Relaxed structures: LaPdP

In LaPdP, one Pd atom in 8 was replaced by Zn, Ag or Pt. All runs used one cell of 24 atoms, in which the atoms and the lattice relaxed.

LaPdP (P63/mmc), relaxed in r2SCAN+SOC:
{"group": "P6_3/mmc", "cell": {"a": 4.28, "c": 7.99}, "sites": [["La", "2a", 0, 0, 0], ["P", "2c", "1/3", "2/3", 0.25], ["Pd", "2d", "1/3", "2/3", 0.75]]}

Zn substituting for Pd in LaPdP (P63/mmc), 1 in 8, relaxed in r2SCAN:
{"group": "P-6m2", "cell": {"a": 8.484, "c": 8.159}, "sites": [["La", "2i", "2/3", "1/3", 0.2482], ["La", "6n", 0.1658, 0.3316, 0.2443], ["P", "1b", 0, 0, 0.5], ["P", "1c", "1/3", "2/3", 0], ["P", "3j", 0.3352, 0.1676, 0], ["P", "3k", 0.0065, 0.5032, 0.5], ["Pd", "1a", 0, 0, 0], ["Pd", "3j", 0.5001, 0.0002, 0], ["Pd", "3k", 0.3349, 0.1675, 0.5], ["Zn", "1d", "1/3", "2/3", 0.5]]}

Zn substituting for Pd in LaPdP (P63/mmc), 1 in 8, relaxed in PBEsol:
{"group": "P-6m2", "cell": {"a": 8.395, "c": 8.046}, "sites": [["La", "2h", "1/3", "2/3", 0.2488], ["La", "6n", 0.3357, 0.1679, 0.2447], ["P", "1a", 0, 0, 0], ["P", "1f", "2/3", "1/3", 0.5], ["P", "3j", 0.0018, 0.5009, 0], ["P", "3k", 0.1639, 0.3278, 0.5], ["Pd", "1e", "2/3", "1/3", 0], ["Pd", "3j", 0.1667, 0.3335, 0], ["Pd", "3k", 0.0011, 0.5006, 0.5], ["Zn", "1b", 0, 0, 0.5]]}

Zn substituting for Pd in LaPdP (P63/mmc), 1 in 8, relaxed in r2SCAN+SOC:
{"group": "P-6m2", "cell": {"a": 8.482, "c": 8.162}, "sites": [["La", "2h", "1/3", "2/3", 0.2517], ["La", "6n", 0.3357, 0.1679, 0.2559], ["P", "1b", 0, 0, 0.5], ["P", "1e", "2/3", "1/3", 0], ["P", "3j", 0.1634, 0.3267, 0], ["P", "3k", 0.0018, 0.5009, 0.5], ["Pd", "1f", "2/3", "1/3", 0.5], ["Pd", "3j", 0.0018, 0.5009, 0], ["Pd", "3k", 0.1667, 0.3335, 0.5], ["Zn", "1a", 0, 0, 0]]}

Ag substituting for Pd in LaPdP (P63/mmc), 1 in 8, relaxed in r2SCAN:
{"group": "P-6m2", "cell": {"a": 8.547, "c": 8.094}, "sites": [["Ag", "1b", 0, 0, 0.5], ["La", "2h", "1/3", "2/3", 0.2485], ["La", "6n", 0.3383, 0.1691, 0.246], ["P", "1a", 0, 0, 0], ["P", "1f", "2/3", "1/3", 0.5], ["P", "3j", 0.0011, 0.5005, 0], ["P", "3k", 0.1691, 0.3382, 0.5], ["Pd", "1e", "2/3", "1/3", 0], ["Pd", "3j", 0.1665, 0.3329, 0], ["Pd", "3k", 0.5007, 0.0013, 0.5]]}

Ag substituting for Pd in LaPdP (P63/mmc), 1 in 8, relaxed in PBEsol:
{"group": "P-6m2", "cell": {"a": 8.454, "c": 7.981}, "sites": [["Ag", "1d", "1/3", "2/3", 0.5], ["La", "2i", "2/3", "1/3", 0.2485], ["La", "6n", 0.1643, 0.3287, 0.2462], ["P", "1b", 0, 0, 0.5], ["P", "1c", "1/3", "2/3", 0], ["P", "3j", 0.3345, 0.1672, 0], ["P", "3k", 0.5024, 0.0048, 0.5], ["Pd", "1a", 0, 0, 0], ["Pd", "3j", 0.0005, 0.5002, 0], ["Pd", "3k", 0.332, 0.166, 0.5]]}

Ag substituting for Pd in LaPdP (P63/mmc), 1 in 8, relaxed in r2SCAN+SOC:
{"group": "P-6m2", "cell": {"a": 8.552, "c": 8.08}, "sites": [["Ag", "1d", "1/3", "2/3", 0.5], ["La", "2i", "2/3", "1/3", 0.2484], ["La", "6n", 0.1641, 0.3283, 0.246], ["P", "1b", 0, 0, 0.5], ["P", "1c", "1/3", "2/3", 0], ["P", "3j", 0.3344, 0.1672, 0], ["P", "3k", 0.5025, 0.0049, 0.5], ["Pd", "1a", 0, 0, 0], ["Pd", "3j", 0.0004, 0.5002, 0], ["Pd", "3k", 0.332, 0.166, 0.5]]}

Pt substituting for Pd in LaPdP (P63/mmc), 1 in 8, relaxed in r2SCAN:
{"group": "P-6m2", "cell": {"a": 8.547, "c": 8.017}, "sites": [["La", "2h", "1/3", "2/3", 0.2496], ["La", "6n", 0.3329, 0.1664, 0.2499], ["P", "1a", 0, 0, 0], ["P", "1f", "2/3", "1/3", 0.5], ["P", "3j", 0, 0.5, 0], ["P", "3k", 0.166, 0.332, 0.5], ["Pd", "1e", "2/3", "1/3", 0], ["Pd", "3j", 0.1667, 0.3333, 0], ["Pd", "3k", 0.0015, 0.5007, 0.5], ["Pt", "1b", 0, 0, 0.5]]}

Pt substituting for Pd in LaPdP (P63/mmc), 1 in 8, relaxed in PBEsol:
{"group": "P-6m2", "cell": {"a": 8.45, "c": 7.924}, "sites": [["La", "2h", "1/3", "2/3", 0.2505], ["La", "6n", 0.3329, 0.1664, 0.2501], ["P", "1b", 0, 0, 0.5], ["P", "1e", "2/3", "1/3", 0], ["P", "3j", 0.1664, 0.3328, 0], ["P", "3k", 0, 0.5, 0.5], ["Pd", "1f", "2/3", "1/3", 0.5], ["Pd", "3j", 0.0009, 0.5004, 0], ["Pd", "3k", "1/6", 0.3333, 0.5], ["Pt", "1a", 0, 0, 0]]}

Pt substituting for Pd in LaPdP (P63/mmc), 1 in 8, relaxed in r2SCAN+SOC:
{"group": "P-6m2", "cell": {"a": 8.54, "c": 8.027}, "sites": [["La", "2i", "2/3", "1/3", 0.2504], ["La", "6n", 0.167, 0.334, 0.2501], ["P", "1a", 0, 0, 0], ["P", "1d", "1/3", "2/3", 0.5], ["P", "3j", 0.0018, 0.5009, 0], ["P", "3k", 0.3334, 0.1667, 0.5], ["Pd", "1b", 0, 0, 0.5], ["Pd", "3j", 0.335, 0.1675, 0], ["Pd", "3k", 0.5, 0.0001, 0.5], ["Pt", "1c", "1/3", "2/3", 0]]}
